Relaxed structures: La2YAl3O9

Biaxial strain was applied to La2YAl3O9 in the (001) plane. Positive strain is tensile. The atoms and the rest of the lattice relaxed, so that the only stress is the imposed one.

La2YAl3O9 (P4/mmm), unstable to distortion according to a learned potential, relaxed in PBE:
{"group": "P4/mmm", "cell": {"a": 3.78, "c": 11.34}, "sites": [["Al", "1a", 0, 0, 0], ["Al", "2g", 0, 0, 0.3379], ["La", "2h", 0.5, 0.5, 0.1694], ["O", "1b", 0, 0, 0.5], ["O", "2f", 0, 0.5, 0], ["O", "2g", 0, 0, 0.169], ["O", "4i", 0, 0.5, 0.3394], ["Y", "1d", 0.5, 0.5, 0.5]]}

La2YAl3O9 (P4/mmm), -0.75% biaxial strain in the (001) plane, relaxed in r2SCAN:
{"group": "P4/mmm", "cell": {"a": 3.725, "c": 11.321}, "sites": [["Al", "1a", 0, 0, 0], ["Al", "2g", 0, 0, 0.3384], ["La", "2h", 0.5, 0.5, 0.1696], ["O", "1b", 0, 0, 0.5], ["O", "2f", 0, 0.5, 0], ["O", "2g", 0, 0, 0.1692], ["O", "4i", 0, 0.5, 0.3398], ["Y", "1d", 0.5, 0.5, 0.5]]}

La2YAl3O9 (P4/mmm), -0.75% biaxial strain in the (001) plane, relaxed in PBE:
{"group": "P4/mmm", "cell": {"a": 3.752, "c": 11.403}, "sites": [["Al", "1a", 0, 0, 0], ["Al", "2g", 0, 0, 0.3381], ["La", "2h", 0.5, 0.5, 0.1694], ["O", "1b", 0, 0, 0.5], ["O", "2f", 0, 0.5, 0], ["O", "2g", 0, 0, 0.1691], ["O", "4i", 0, 0.5, 0.3394], ["Y", "1d", 0.5, 0.5, 0.5]]}

La2YAl3O9 (P4/mmm), +0.75% biaxial strain in the (001) plane, relaxed in r2SCAN:
{"group": "P4/mmm", "cell": {"a": 3.781, "c": 11.2}, "sites": [["Al", "1a", 0, 0, 0], ["Al", "2g", 0, 0, 0.3379], ["La", "2h", 0.5, 0.5, 0.1695], ["O", "1b", 0, 0, 0.5], ["O", "2f", 0, 0.5, 0], ["O", "2g", 0, 0, 0.169], ["O", "4i", 0, 0.5, 0.3396], ["Y", "1d", 0.5, 0.5, 0.5]]}

La2YAl3O9 (P4/mmm), +0.75% biaxial strain in the (001) plane, relaxed in PBE:
{"group": "P4/mmm", "cell": {"a": 3.809, "c": 11.28}, "sites": [["Al", "1a", 0, 0, 0], ["Al", "2g", 0, 0, 0.3377], ["La", "2h", 0.5, 0.5, 0.1693], ["O", "1b", 0, 0, 0.5], ["O", "2f", 0, 0.5, 0], ["O", "2g", 0, 0, 0.1689], ["O", "4i", 0, 0.5, 0.3393], ["Y", "1d", 0.5, 0.5, 0.5]]}

La2YAl3O9 (P4/mmm), +1.5% biaxial strain in the (001) plane, relaxed in r2SCAN:
{"group": "P4/mmm", "cell": {"a": 3.809, "c": 11.142}, "sites": [["Al", "1a", 0, 0, 0], ["Al", "2g", 0, 0, 0.3377], ["La", "2h", 0.5, 0.5, 0.1694], ["O", "1b", 0, 0, 0.5], ["O", "2f", 0, 0.5, 0], ["O", "2g", 0, 0, 0.1689], ["O", "4i", 0, 0.5, 0.3395], ["Y", "1d", 0.5, 0.5, 0.5]]}

La2YAl3O9 (P4/mmm), +1.5% biaxial strain in the (001) plane, relaxed in PBE:
{"group": "P4/mmm", "cell": {"a": 3.837, "c": 11.222}, "sites": [["Al", "1a", 0, 0, 0], ["Al", "2g", 0, 0, 0.3375], ["La", "2h", 0.5, 0.5, 0.1693], ["O", "1b", 0, 0, 0.5], ["O", "2f", 0, 0.5, 0], ["O", "2g", 0, 0, 0.1688], ["O", "4i", 0, 0.5, 0.3392], ["Y", "1d", 0.5, 0.5, 0.5]]}

La2YAl3O9 (P4/mmm), +1.5% biaxial strain in the (001) plane, other dimensions held, relaxed in r2SCAN:
{"group": "P4/mmm", "cell": {"a": 3.809, "c": 11.259}, "sites": [["Al", "1a", 0, 0, 0], ["Al", "2g", 0, 0, 0.338], ["La", "2h", 0.5, 0.5, 0.1695], ["O", "1b", 0, 0, 0.5], ["O", "2f", 0, 0.5, 0], ["O", "2g", 0, 0, 0.1691], ["O", "4i", 0, 0.5, 0.3396], ["Y", "1d", 0.5, 0.5, 0.5]]}

La2YAl3O9 (P4/mmm), +1.5% biaxial strain in the (001) plane, other dimensions held, relaxed in PBE:
{"group": "P4/mmm", "cell": {"a": 3.837, "c": 11.34}, "sites": [["Al", "1a", 0, 0, 0], ["Al", "2g", 0, 0, 0.3378], ["La", "2h", 0.5, 0.5, 0.1693], ["O", "1b", 0, 0, 0.5], ["O", "2f", 0, 0.5, 0], ["O", "2g", 0, 0, 0.1689], ["O", "4i", 0, 0.5, 0.3393], ["Y", "1d", 0.5, 0.5, 0.5]]}
